Relaxed structures: TiRu

In TiRu, every Ti atom was replaced by Cu, Zr, Nb or Ta. Each began in the structure of TiRu, and the atoms and the lattice relaxed within its symmetry.

CuRu (Pm-3m), unstable to distortion according to a learned potential, relaxed in PBE (GPAW):
{"group": "Pm-3m", "cell": {"a": 2.959}, "sites": [["Cu", "1a", 0, 0, 0], ["Ru", "1b", 0.5, 0.5, 0.5]]}

CuRu (Pm-3m), held on the lattice of TiRu, spin-polarized, relaxed in PBE (GPAW):
{"group": "Pm-3m", "cell": {"a": 3.081}, "sites": [["Cu", "1a", 0, 0, 0], ["Ru", "1b", 0.5, 0.5, 0.5]]}
